Relaxed structures: Sc2Hf2Zr

One point defect at a time was put into Sc2Hf2Zr: Zr-on-Sc antisite; Hf interstitial. The perfect cell has 35 atoms. Its lattice was held, and the atoms relaxed.

Sc2Hf2Zr (R-3m), relaxed in PBEsol:
{"group": "R-3m", "cell": {"a": 3.148, "c": 38.876}, "sites": [["Hf", "6c", 0, 0, 0.1982], ["Sc", "6c", 0, 0, 0.4006], ["Zr", "3a", 0, 0, 0]]}

A neutral Zr-on-Sc antisite in Sc2Hf2Zr (R-3m), 35-atom cell, relaxed in r2SCAN:
{"group": "R3", "cell": {"a": 8.466, "c": 39.544}, "sites": [["Hf", "3a", 0, 0, 0.3739], ["Hf", "3a", 0, 0, 0.7689], ["Hf", "9b", 0.0468, 0.2396, 0.4358], ["Hf", "9b", 0.0481, 0.2385, 0.0403], ["Hf", "9b", 0.1422, 0.7143, 0.3737], ["Hf", "9b", 0.1439, 0.7134, 0.77], ["Sc", "3a", 0, 0, 0.9716], ["Sc", "9b", 0.0482, 0.2386, 0.6384], ["Sc", "9b", 0.0507, 0.2427, 0.8376], ["Sc", "9b", 0.1401, 0.7165, 0.171], ["Sc", "9b", 0.1425, 0.7137, 0.972], ["Zr", "3a", 0, 0, 0.1701], ["Zr", "3a", 0, 0, 0.5717], ["Zr", "9b", 0.0472, 0.2371, 0.2377], ["Zr", "9b", 0.1404, 0.7128, 0.5714]]}

A neutral Zr-on-Sc antisite in Sc2Hf2Zr (R-3m), 35-atom cell, relaxed in PBEsol:
{"group": "R3", "cell": {"a": 8.329, "c": 38.876}, "sites": [["Hf", "3a", 0, 0, 0.5164], ["Hf", "3a", 0, 0, 0.9123], ["Hf", "9b", 0.0469, 0.8101, 0.182], ["Hf", "9b", 0.0479, 0.8087, 0.5791], ["Hf", "9b", 0.1408, 0.4273, 0.516], ["Hf", "9b", 0.1429, 0.4284, 0.9125], ["Sc", "3a", 0, 0, 0.314], ["Sc", "9b", 0.0473, 0.8091, 0.9803], ["Sc", "9b", 0.0498, 0.8076, 0.7815], ["Sc", "9b", 0.1415, 0.4247, 0.1149], ["Sc", "9b", 0.1425, 0.428, 0.3138], ["Zr", "3a", 0, 0, 0.1157], ["Zr", "3a", 0, 0, 0.7141], ["Zr", "9b", 0.0466, 0.8078, 0.381], ["Zr", "9b", 0.143, 0.4292, 0.7147]]}
